Relaxed structures from a DFT study of interstitial B in Sc2O3 (Ia-3)

They can include metastable forms and reference structures, such as a clean host or a free molecule. Learned potentials proposed many of the starting structures, and made any amorphous part.

A periodic cell (BO48Sc32, charge +3), relaxed in r2SCAN:
81
Lattice="0 0 -9.8336 0 9.8336 0 9.8336 0 0" pbc="T T T"
Sc 2.43 2.781 -9.832
O 3.59 1.287 -8.909
O 6.265 3.649 -8.92
O 1.372 6.242 -8.895
O 8.402 8.49 -8.917
O 6.327 0.999 -8.492
O 0.869 3.537 -8.547
O 8.508 5.804 -8.458
O 5.819 6.301 -8.536
O 3.995 8.435 -8.548
O 3.58 3.969 -8.438
O 1.26 9.019 -8.305
O 9.444 0.946 -8.206
Sc 9.801 7.227 -7.781
Sc 4.914 2.506 -7.744
B 0.436 0.004 -7.38
Sc 3.014 0 -7.377
Sc 2.091 4.918 -7.375
Sc 6.975 4.919 -7.376
Sc 7.667 9.832 -7.374
Sc 9.8 2.609 -6.971
Sc 4.912 7.328 -7.009
O 9.45 8.893 -6.553
O 1.261 0.824 -6.461
O 8.507 4.032 -6.293
O 3.58 5.868 -6.312
O 6.329 8.831 -6.256
O 3.995 1.398 -6.206
O 5.819 3.534 -6.216
O 0.868 6.302 -6.203
O 1.372 3.595 -5.855
O 8.401 1.342 -5.836
O 6.262 6.184 -5.83
O 3.589 8.547 -5.843
Sc 4.926 0.026 -4.89
Sc 2.493 2.13 -4.906
Sc 7.334 2.833 -4.908
Sc 4.863 4.908 -4.915
Sc 9.807 4.921 -4.88
Sc 2.429 7.053 -4.918
Sc 9.767 0.096 -4.761
Sc 7.196 7.643 -4.764
O 6.298 1.29 -3.958
O 3.475 3.618 -3.985
O 8.414 6.206 -3.976
O 1.354 8.578 -3.959
O 0.958 1.448 -3.654
O 8.864 3.522 -3.616
O 3.938 6.308 -3.628
O 5.793 8.433 -3.597
O 8.487 8.881 -3.583
O 3.624 0.935 -3.54
O 6.158 3.987 -3.521
O 1.266 5.868 -3.528
Sc 4.876 2.487 -2.823
Sc 9.824 7.345 -2.817
Sc 2.132 0.001 -2.46
Sc 6.985 0.001 -2.458
Sc 2.775 4.916 -2.459
Sc 7.687 4.914 -2.458
Sc 9.825 2.488 -2.103
Sc 4.876 7.347 -2.093
O 1.267 3.964 -1.391
O 6.158 5.843 -1.398
O 3.624 8.901 -1.378
O 8.487 0.954 -1.337
O 5.797 1.404 -1.317
O 3.938 3.525 -1.289
O 8.864 6.309 -1.302
O 0.959 8.385 -1.268
O 1.355 1.256 -0.96
O 6.298 8.544 -0.959
O 8.415 3.625 -0.941
O 3.475 6.215 -0.934
Sc 9.768 9.736 -0.161
Sc 7.203 2.187 -0.145
Sc 4.864 4.924 -0.002
Sc 9.807 4.912 -0.038
Sc 7.333 7.001 -0.011
Sc 2.494 7.705 -0.015
Sc 4.927 9.809 -0.028

A periodic cell (BO48Sc32, charge +1), relaxed in r2SCAN:
81
Lattice="0 0 -9.8336 0 9.8336 0 9.8336 0 0" pbc="T T T"
Sc 7.337 2.085 -9.773
Sc 2.487 2.832 -9.829
Sc 0.009 4.949 -9.815
Sc 9.826 9.786 -9.77
O 1.366 6.259 -8.964
O 3.525 1.303 -8.897
O 6.321 3.631 -8.881
O 8.432 8.537 -8.869
O 0.932 3.53 -8.619
O 5.877 6.317 -8.559
O 3.984 8.454 -8.551
O 8.907 1.398 -8.502
O 3.672 4.003 -8.503
O 6.195 0.932 -8.422
O 8.555 5.859 -8.432
O 1.295 8.898 -8.409
Sc 4.902 2.473 -7.743
Sc 0.006 7.367 -7.73
Sc 2.227 5.03 -7.493
Sc 2.82 0.014 -7.367
Sc 7.716 0.003 -7.36
Sc 7.045 4.93 -7.378
Sc 0.065 2.489 -6.986
Sc 4.952 7.408 -7.04
O 1.301 0.934 -6.252
O 8.573 3.977 -6.268
O 3.687 5.916 -6.325
O 6.213 8.905 -6.276
O 3.995 1.411 -6.217
O 5.842 3.536 -6.223
O 1.686 3.734 -6.153
O 0.999 6.357 -6.233
O 8.881 8.403 -6.201
O 6.336 6.208 -5.864
O 3.531 8.568 -5.862
O 8.429 1.26 -5.829
Sc 2.475 2.234 -5.007
Sc 7.275 2.768 -4.989
Sc 0.159 4.895 -5.028
Sc 9.809 9.72 -4.982
Sc 4.887 0.004 -4.904
Sc 4.929 4.951 -4.922
Sc 2.498 7.051 -4.926
Sc 7.367 7.692 -4.892
B 0.147 2.598 -4.192
O 6.269 1.284 -3.979
O 3.547 3.669 -3.984
O 8.485 6.115 -3.987
O 1.405 8.583 -3.968
O 6.253 3.967 -3.554
O 1.321 5.857 -3.557
O 4 6.328 -3.63
O 5.853 8.448 -3.617
O 3.538 0.996 -3.537
O 0.675 1.473 -3.546
O 8.904 3.205 -3.539
O 8.545 8.859 -3.519
Sc 4.901 2.463 -2.815
Sc 0.008 7.343 -2.816
Sc 2.819 4.928 -2.461
Sc 7.71 4.937 -2.445
Sc 2.12 9.815 -2.425
Sc 7.02 9.831 -2.45
Sc 4.92 7.385 -2.107
Sc 9.791 2.421 -1.748
O 1.289 3.986 -1.397
O 6.228 5.861 -1.429
O 3.62 8.92 -1.413
O 8.51 0.887 -1.29
O 5.843 1.398 -1.288
O 3.993 3.541 -1.309
O 8.885 6.316 -1.298
O 0.938 8.436 -1.284
O 1.409 1.26 -0.894
O 8.4 3.644 -0.896
O 3.545 6.224 -0.932
O 6.302 8.548 -0.931
Sc 4.914 0.009 0.001
Sc 4.952 4.921 -0.026
Sc 7.381 7.037 -0.002
Sc 2.467 7.747 -0.009

A periodic cell (BO48Sc32, charge -1), relaxed in r2SCAN:
81
Lattice="0 0 -9.8336 0 9.8336 0 9.8336 0 0" pbc="T T T"
Sc 2.408 2.782 -9.786
Sc 0.002 0.222 -9.686
O 3.661 1.326 -9.006
O 6.272 3.691 -8.942
O 1.38 6.259 -8.905
O 8.464 8.575 -8.917
O 8.632 1.7 -8.667
O 0.911 3.63 -8.588
O 5.866 6.333 -8.565
O 4.041 8.436 -8.594
O 6.193 0.942 -8.473
O 3.612 3.995 -8.456
O 8.536 5.875 -8.468
O 1.367 8.838 -8.169
Sc 4.966 2.494 -7.781
Sc 9.78 7.356 -7.693
B 0.842 0.272 -7.566
Sc 3.08 0.079 -7.454
Sc 7.821 0.063 -7.413
Sc 2.091 4.922 -7.395
Sc 7.035 4.925 -7.397
Sc 0.021 2.353 -7.193
Sc 4.95 7.391 -7.029
O 8.54 4.022 -6.327
O 3.626 5.861 -6.329
O 6.239 8.913 -6.33
O 1.414 0.565 -6.214
O 4.032 1.453 -6.223
O 5.867 3.545 -6.241
O 0.946 6.281 -6.21
O 8.849 8.347 -6.14
O 1.398 3.533 -5.924
O 6.304 6.201 -5.865
O 8.469 1.31 -5.83
O 3.603 8.534 -5.841
Sc 7.401 2.833 -4.96
Sc 0.013 4.88 -4.95
Sc 4.904 4.912 -4.952
Sc 4.963 0.005 -4.932
Sc 2.467 2.078 -4.924
Sc 2.467 7.046 -4.936
Sc 7.364 7.698 -4.911
Sc 9.777 9.788 -4.89
O 6.331 1.307 -4.002
O 3.5 3.618 -4.016
O 8.47 6.2 -3.993
O 1.395 8.524 -3.935
O 0.926 1.394 -3.669
O 8.891 3.535 -3.659
O 6.193 3.991 -3.552
O 3.983 6.301 -3.648
O 5.854 8.457 -3.64
O 3.629 0.937 -3.549
O 1.3 5.848 -3.54
O 8.548 8.864 -3.489
Sc 4.9 2.467 -2.845
Sc 0.028 7.381 -2.777
Sc 7.05 0.019 -2.479
Sc 2.804 4.908 -2.47
Sc 7.709 4.954 -2.499
Sc 2.094 0.003 -2.45
Sc 9.829 2.482 -2.147
Sc 4.911 7.39 -2.14
O 8.541 1.005 -1.43
O 5.818 1.376 -1.37
O 1.288 3.995 -1.405
O 6.186 5.88 -1.417
O 3.635 8.896 -1.421
O 3.988 3.548 -1.314
O 8.878 6.343 -1.305
O 0.949 8.487 -1.209
O 1.399 1.331 -1.007
O 8.427 3.699 -1.011
O 3.491 6.234 -0.961
O 6.339 8.551 -0.989
Sc 4.981 0.003 -0.055
Sc 7.283 2.216 -0.128
Sc 4.881 4.953 -0.02
Sc 9.832 4.957 -0.035
Sc 7.384 7.061 -0.016
Sc 2.468 7.739 -0.009

A periodic cell (BO48Sc32, atomic moments summing to 0.6 μB), relaxed in r2SCAN:
81
Lattice="0 0 -9.8336 0 9.8336 0 9.8336 0 0" pbc="T T T"
Sc 9.797 0.208 -9.74
O 3.599 1.309 -8.961
O 6.263 3.685 -8.937
O 1.376 6.262 -8.901
O 8.478 8.584 -8.907
O 8.604 1.692 -8.66
O 0.928 3.599 -8.602
O 5.872 6.327 -8.563
O 4.034 8.42 -8.582
O 6.16 0.936 -8.467
O 3.614 3.997 -8.464
O 8.54 5.869 -8.465
O 1.365 8.881 -8.163
Sc 4.949 2.493 -7.771
Sc 9.781 7.329 -7.693
B 0.825 0.265 -7.575
Sc 3.129 0.011 -7.398
Sc 7.78 0.062 -7.412
Sc 2.099 4.918 -7.397
Sc 7.034 4.915 -7.401
Sc 9.803 2.422 -7.191
Sc 4.966 7.363 -7.021
O 1.391 0.604 -6.283
O 8.546 4.005 -6.338
O 3.63 5.856 -6.328
O 6.241 8.911 -6.328
O 4.029 1.43 -6.209
O 5.867 3.538 -6.237
O 0.946 6.279 -6.211
O 8.878 8.388 -6.162
O 8.492 1.305 -5.854
O 1.393 3.536 -5.932
O 6.319 6.196 -5.868
O 3.616 8.526 -5.833
Sc 7.4 2.825 -4.955
Sc 4.973 0 -4.904
Sc 2.474 2.095 -4.922
Sc 0.016 4.884 -4.945
Sc 4.914 4.914 -4.945
Sc 2.468 7.038 -4.932
Sc 7.38 7.703 -4.923
Sc 9.782 9.796 -4.856
O 6.341 1.301 -3.999
O 3.502 3.62 -4.019
O 8.477 6.206 -3.998
O 1.401 8.536 -3.942
O 0.937 1.399 -3.673
O 8.893 3.534 -3.663
O 6.199 3.986 -3.552
O 3.986 6.304 -3.649
O 5.873 8.448 -3.636
O 3.633 0.94 -3.544
O 1.303 5.852 -3.543
O 8.552 8.872 -3.495
Sc 4.906 2.468 -2.846
Sc 0.031 7.378 -2.78
Sc 7.046 0.015 -2.469
Sc 2.811 4.918 -2.477
Sc 7.712 4.956 -2.502
Sc 2.101 0.01 -2.445
Sc 9.829 2.494 -2.147
Sc 4.915 7.388 -2.139
O 8.537 1.007 -1.434
O 5.806 1.373 -1.363
O 1.29 4.003 -1.417
O 6.193 5.884 -1.415
O 3.63 8.894 -1.417
O 3.986 3.546 -1.316
O 8.883 6.346 -1.304
O 0.939 8.496 -1.21
O 1.391 1.334 -0.989
O 8.428 3.698 -1.009
O 3.491 6.237 -0.959
O 6.332 8.556 -0.973
Sc 4.959 0.009 -0.054
Sc 7.27 2.224 -0.129
Sc 2.443 2.807 0
Sc 0 4.952 -0.042
Sc 4.89 4.958 -0.021
Sc 7.385 7.061 -0.017
Sc 2.465 7.736 -0.018

A periodic cell (BO48Sc32, charge +2, atomic moments summing to 0.6 μB), relaxed in r2SCAN:
81
Lattice="0 0 -9.8336 0 9.8336 0 9.8336 0 0" pbc="T T T"
Sc 2.435 2.775 -9.828
Sc 4.867 4.928 -9.821
Sc 2.466 7.705 -9.821
O 3.61 1.293 -8.914
O 6.276 3.653 -8.917
O 1.335 6.255 -8.866
O 8.407 8.482 -8.923
O 0.877 3.533 -8.553
O 6.344 0.988 -8.487
O 8.489 5.74 -8.536
O 5.812 6.314 -8.532
O 3.992 8.44 -8.547
O 3.586 3.965 -8.431
O 1.283 9.06 -8.332
O 9.438 0.963 -8.226
Sc 4.94 2.507 -7.737
Sc 9.677 7.211 -7.682
Sc 3.025 0.014 -7.379
B 0.471 0.052 -7.41
Sc 2.082 4.932 -7.378
Sc 7.674 9.776 -7.356
Sc 6.997 4.977 -7.346
Sc 9.793 2.616 -6.977
Sc 4.892 7.338 -7.004
O 9.523 8.97 -6.572
O 1.286 0.886 -6.491
O 8.501 4.024 -6.286
O 3.572 5.862 -6.309
O 6.243 8.871 -6.278
O 4.002 1.408 -6.202
O 5.827 3.538 -6.21
O 0.912 6.296 -6.182
O 1.362 3.604 -5.854
O 8.401 1.337 -5.833
O 6.185 6.172 -5.802
O 3.556 8.552 -5.843
Sc 4.935 0.001 -4.886
Sc 2.486 2.129 -4.918
Sc 7.329 2.824 -4.904
Sc 4.838 4.89 -4.914
Sc 9.787 4.95 -4.896
Sc 2.425 7.053 -4.915
Sc 7.264 7.582 -4.868
Sc 9.771 0.093 -4.766
O 6.294 1.288 -3.953
O 3.461 3.613 -3.969
O 1.359 8.581 -3.958
O 8.401 6.183 -3.937
O 0.962 1.443 -3.656
O 8.86 3.516 -3.62
O 3.93 6.302 -3.622
O 5.808 8.436 -3.612
O 8.501 8.874 -3.592
O 3.62 0.943 -3.536
O 6.147 3.979 -3.515
O 1.259 5.869 -3.518
Sc 4.873 2.476 -2.811
Sc 9.82 7.346 -2.816
Sc 2.143 9.832 -2.46
Sc 6.989 9.813 -2.48
Sc 2.771 4.919 -2.45
Sc 7.68 4.898 -2.449
Sc 9.83 2.485 -2.111
Sc 4.877 7.355 -2.109
O 1.276 3.952 -1.395
O 6.151 5.84 -1.395
O 3.625 8.897 -1.369
O 8.498 0.945 -1.347
O 5.816 1.399 -1.311
O 3.943 3.526 -1.279
O 8.863 6.308 -1.311
O 0.96 8.382 -1.275
O 1.363 1.251 -0.962
O 6.301 8.536 -0.966
O 8.433 3.614 -0.947
O 3.469 6.217 -0.92
Sc 9.772 9.729 -0.16
Sc 7.23 2.18 -0.126
Sc 9.823 4.928 -0.043
Sc 7.336 6.987 -0.017
Sc 4.942 9.805 -0.026

A periodic cell (BO48Sc32, charge +3), relaxed in r2SCAN:
81
Lattice="0 0 -9.8336 0 9.8336 0 9.8336 0 0" pbc="T T T"
B 7.68 4.261 -9.508
O 6.526 3.681 -9.03
O 3.522 1.281 -8.888
O 1.349 6.264 -8.857
O 8.295 5.276 -8.813
O 8.486 8.403 -8.837
O 8.886 1.327 -8.566
O 0.958 3.558 -8.603
O 3.962 8.44 -8.551
O 5.881 6.306 -8.509
O 6.187 0.933 -8.441
O 3.681 3.961 -8.429
O 1.302 8.942 -8.435
Sc 4.875 2.411 -7.691
Sc 0.129 7.522 -7.645
Sc 2.807 0.02 -7.353
Sc 2.111 4.908 -7.355
Sc 7.726 9.816 -7.338
Sc 6.947 4.981 -7.153
Sc 9.826 2.471 -7.063
Sc 4.892 7.402 -7.02
O 1.275 0.962 -6.318
O 8.533 4.034 -6.286
O 3.613 5.869 -6.312
O 6.2 8.906 -6.304
O 3.976 1.411 -6.21
O 5.847 3.548 -6.248
O 0.93 6.305 -6.199
O 8.904 8.469 -6.184
O 8.437 1.32 -5.877
O 1.374 3.629 -5.879
O 3.51 8.566 -5.857
O 6.263 6.245 -5.775
Sc 4.902 0.005 -4.909
Sc 9.825 0.03 -4.915
Sc 2.444 2.118 -4.925
Sc 7.372 2.805 -4.9
Sc 0.02 4.917 -4.898
Sc 4.854 4.923 -4.896
Sc 2.449 7.047 -4.912
Sc 7.367 7.768 -4.902
O 6.298 1.302 -3.989
O 3.503 3.628 -3.983
O 8.434 6.226 -4.013
O 1.382 8.566 -3.989
O 0.933 1.41 -3.63
O 8.857 3.545 -3.553
O 3.959 6.31 -3.621
O 5.836 8.448 -3.626
O 3.617 0.953 -3.536
O 6.182 3.992 -3.547
O 1.284 5.871 -3.515
O 8.533 8.918 -3.53
Sc 4.902 2.462 -2.811
Sc 9.829 7.402 -2.83
Sc 7.68 5.002 -2.568
Sc 2.809 4.907 -2.497
Sc 2.124 9.824 -2.481
Sc 6.994 9.824 -2.512
Sc 0.032 2.401 -2.156
Sc 4.896 7.385 -2.135
O 1.282 3.926 -1.464
O 8.545 0.932 -1.418
O 6.185 5.842 -1.37
O 3.623 8.881 -1.403
O 5.821 1.35 -1.307
O 3.985 3.543 -1.279
O 8.893 6.307 -1.32
O 0.942 8.43 -1.293
O 1.39 1.264 -0.944
O 3.472 6.21 -0.93
O 6.307 8.548 -0.943
O 8.304 3.682 -0.766
Sc 0.255 5.023 -0.142
Sc 7.334 7.072 -0.054
Sc 7.341 1.832 -0.037
Sc 2.481 2.772 -0.012
Sc 4.808 4.994 -0.007
Sc 2.462 7.759 -0.014
Sc 0.023 9.805 -0.026
Sc 4.868 9.811 -0.01

A periodic cell (BO48Sc32, charge +2, atomic moments summing to 0.7 μB), relaxed in r2SCAN:
81
Lattice="0 0 -9.8336 0 9.8336 0 9.8336 0 0" pbc="T T T"
Sc 4.899 4.929 -9.832
Sc 7.372 7.048 -9.821
B 9.629 2.657 -9.361
O 3.547 1.271 -8.897
O 6.274 3.619 -8.934
O 8.472 8.623 -8.907
O 1.47 6.217 -8.848
O 8.971 1.617 -8.591
O 0.754 3.427 -8.589
O 5.881 6.3 -8.55
O 3.993 8.428 -8.553
O 6.231 0.93 -8.467
O 3.558 3.944 -8.461
O 8.597 5.911 -8.453
O 1.305 8.925 -8.473
Sc 4.897 2.465 -7.724
Sc 0.026 7.422 -7.703
Sc 7.064 4.914 -7.393
Sc 2.823 9.827 -7.376
Sc 7.714 9.817 -7.363
Sc 2.14 4.939 -7.337
Sc 4.931 7.366 -7.038
Sc 0.013 2.464 -6.812
O 1.3 0.927 -6.299
O 3.631 5.844 -6.337
O 6.229 8.895 -6.349
O 3.997 1.385 -6.219
O 5.883 3.524 -6.227
O 8.558 3.996 -6.233
O 0.946 6.307 -6.188
O 8.896 8.454 -6.217
O 8.439 1.288 -5.865
O 1.41 3.636 -5.852
O 6.323 6.198 -5.88
O 3.55 8.534 -5.868
Sc 2.495 2.091 -4.921
Sc 7.362 2.818 -4.887
Sc 0.03 4.934 -4.879
Sc 4.924 4.911 -4.947
Sc 2.481 7.027 -4.922
Sc 7.373 7.729 -4.947
Sc 0.01 9.817 -4.905
Sc 4.938 9.828 -4.94
O 6.321 1.291 -3.987
O 3.534 3.622 -4.001
O 8.431 6.213 -4.005
O 1.384 8.519 -4.02
O 0.953 1.392 -3.66
O 3.999 6.301 -3.654
O 5.877 8.432 -3.656
O 3.657 0.924 -3.567
O 8.866 3.555 -3.481
O 6.198 3.992 -3.54
O 1.301 5.861 -3.51
O 8.555 8.888 -3.533
Sc 4.904 2.453 -2.846
Sc 0.018 7.391 -2.841
Sc 7.685 5.014 -2.567
Sc 2.84 4.917 -2.476
Sc 2.184 9.772 -2.537
Sc 7.036 9.819 -2.482
Sc 0.096 2.407 -2.08
Sc 4.942 7.356 -2.136
O 8.536 0.959 -1.393
O 1.333 4 -1.374
O 6.216 5.841 -1.379
O 3.658 8.851 -1.421
O 5.8 1.36 -1.325
O 4.005 3.515 -1.304
O 8.87 6.278 -1.332
O 0.946 8.39 -1.302
O 1.59 1.177 -1.073
O 3.531 6.2 -0.954
O 6.327 8.538 -0.954
O 8.759 3.437 -0.382
Sc 2.515 2.752 -0.075
Sc 0.117 5.154 -0.067
Sc 0.072 9.823 -0.085
Sc 7.188 2.055 -0.039
Sc 2.503 7.733 -0.014
Sc 4.896 9.789 -0.022

A periodic cell (BO48Sc32, charge +1), relaxed in r2SCAN:
81
Lattice="0 0 -9.8336 0 9.8336 0 9.8336 0 0" pbc="T T T"
Sc 0.039 0.025 -9.753
Sc 7.375 2.115 -9.765
Sc 4.934 4.93 -9.825
Sc 7.374 7.05 -9.83
Sc 2.499 7.718 -9.827
O 3.556 1.306 -8.941
O 6.312 3.638 -8.865
O 1.424 6.177 -8.923
O 8.452 8.553 -8.878
O 4.034 8.444 -8.576
O 0.946 3.511 -8.524
O 5.883 6.309 -8.525
O 6.212 0.931 -8.427
O 8.877 1.385 -8.373
O 3.635 3.981 -8.446
O 8.559 5.814 -8.448
O 1.326 8.87 -8.38
Sc 0.018 7.296 -7.803
Sc 4.939 2.489 -7.704
Sc 2.913 0.017 -7.456
Sc 2.146 4.925 -7.386
Sc 7.712 9.789 -7.39
Sc 7.048 4.894 -7.345
Sc 0.043 2.506 -6.979
Sc 4.937 7.367 -7.035
O 1.4 0.989 -6.406
O 8.555 3.932 -6.25
O 3.686 5.831 -6.312
O 8.874 8.35 -6.293
O 6.184 8.925 -6.3
O 3.986 1.413 -6.201
O 5.889 3.521 -6.178
O 0.993 6.376 -6.215
O 3.492 8.539 -5.885
O 1.405 3.68 -5.829
O 6.355 6.23 -5.836
O 8.684 1.164 -5.492
Sc 0.416 9.445 -5.311
Sc 2.489 2.149 -4.959
Sc 4.984 4.897 -4.906
Sc 0.008 5.005 -4.924
Sc 2.566 6.954 -4.906
Sc 7.358 7.773 -4.938
Sc 4.864 9.829 -4.898
Sc 7.462 2.79 -4.724
B 8.941 0.933 -3.991
O 6.125 1.337 -4.04
O 3.532 3.654 -3.988
O 8.479 6.385 -3.932
O 1.514 8.466 -3.934
O 0.618 1.192 -3.765
O 8.713 9.264 -3.736
O 8.978 3.746 -3.585
O 4.049 6.308 -3.617
O 5.94 8.504 -3.613
O 3.489 0.987 -3.533
O 6.243 3.985 -3.469
O 1.312 5.884 -3.506
Sc 4.875 2.491 -2.809
Sc 0.074 7.373 -2.768
Sc 7.078 0.2 -2.52
Sc 2.814 4.926 -2.431
Sc 7.749 4.992 -2.431
Sc 2.091 9.82 -2.417
Sc 9.667 2.404 -2.134
Sc 4.969 7.412 -2.106
O 1.289 3.979 -1.4
O 6.224 5.892 -1.369
O 3.633 8.919 -1.41
O 5.884 1.455 -1.302
O 3.976 3.553 -1.283
O 8.931 6.332 -1.268
O 8.531 0.884 -1.18
O 0.943 8.459 -1.239
O 1.361 1.31 -0.993
O 8.413 3.621 -0.939
O 3.557 6.231 -0.94
O 6.343 8.578 -0.944
Sc 4.965 0.019 -0.045
Sc 2.455 2.818 -0.027
Sc 0.016 4.88 -0.024

A periodic cell (BO48Sc32, charge -1), relaxed in r2SCAN:
81
Lattice="0 0 -9.8336 0 9.8336 0 9.8336 0 0" pbc="T T T"
Sc 9.819 4.945 -9.815
Sc 4.89 4.961 -9.822
Sc 7.399 7.04 -9.814
Sc 9.797 0.181 -9.688
O 3.554 1.314 -8.922
O 6.265 3.676 -8.913
O 1.374 6.257 -8.867
O 8.467 8.578 -8.918
O 8.62 1.668 -8.638
O 0.945 3.527 -8.565
O 4.032 8.416 -8.562
O 6.153 0.928 -8.452
O 5.862 6.323 -8.535
O 3.611 4.002 -8.445
O 8.534 5.864 -8.434
O 1.431 9.031 -8.389
Sc 4.941 2.483 -7.749
Sc 0.001 7.484 -7.6
Sc 3.118 -0.001 -7.37
Sc 7.76 -0.001 -7.377
Sc 2.074 4.916 -7.375
Sc 7.042 4.918 -7.375
B 0.648 9.788 -7.341
Sc 9.813 2.362 -7.127
Sc 4.939 7.351 -7.002
O 1.427 0.877 -6.439
O 8.534 3.955 -6.316
O 3.607 5.836 -6.307
O 6.14 8.913 -6.304
O 4.035 1.419 -6.187
O 5.861 3.512 -6.215
O 0.937 6.293 -6.181
O 8.588 8.167 -6.132
O 1.371 3.591 -5.874
O 8.462 1.25 -5.835
O 6.26 6.157 -5.838
O 3.55 8.525 -5.827
Sc 9.808 9.626 -5.069
Sc 4.937 0 -4.879
Sc 2.43 2.094 -4.914
Sc 7.393 2.786 -4.933
Sc 4.887 4.876 -4.928
Sc 9.816 4.888 -4.93
Sc 2.45 7.007 -4.909
Sc 7.272 7.636 -4.82
O 6.316 1.284 -3.974
O 3.481 3.61 -3.984
O 1.389 8.508 -3.962
O 8.428 6.16 -3.943
O 0.917 1.363 -3.685
O 8.878 3.512 -3.643
O 3.983 6.288 -3.622
O 5.79 8.467 -3.576
O 3.6 0.939 -3.52
O 6.184 3.961 -3.53
O 1.28 5.84 -3.524
O 8.524 8.833 -3.504
Sc 4.888 2.449 -2.829
Sc 9.824 7.376 -2.772
Sc 2.046 0.003 -2.459
Sc 2.793 4.919 -2.46
Sc 7.698 4.914 -2.458
Sc 7.053 9.832 -2.458
Sc 9.827 2.457 -2.147
Sc 4.887 7.384 -2.087
O 8.528 0.994 -1.424
O 1.283 3.996 -1.394
O 6.186 5.872 -1.387
O 3.601 8.903 -1.398
O 5.792 1.368 -1.339
O 3.986 3.55 -1.297
O 8.882 6.314 -1.275
O 0.911 8.47 -1.246
O 8.434 3.67 -0.974
O 1.384 1.328 -0.948
O 3.48 6.227 -0.934
O 6.316 8.546 -0.938
Sc 7.278 2.196 -0.098
Sc 4.939 0.002 -0.037
Sc 2.459 2.831 -0.014
Sc 2.428 7.748 -0.013
